Relaxed structures: Ba2AsNbO6

In Ba2AsNbO6, every As atom was replaced by P or Bi. Each began in the structure of Ba2AsNbO6, and the atoms and the lattice relaxed within its symmetry.

Ba2PNbO6 (P4/mmm), held on the lattice of Ba2AsNbO6, relaxed in PBE (VASP):
{"group": "P4/mmm", "cell": {"a": 4.136, "c": 8.483}, "sites": [["Ba", "2g", 0, 0, 0.2322], ["Nb", "1d", 0.5, 0.5, 0.5], ["O", "2e", 0, 0.5, 0.5], ["O", "2f", 0, 0.5, 0], ["O", "2h", 0.5, 0.5, 0.2668], ["P", "1c", 0.5, 0.5, 0]]}
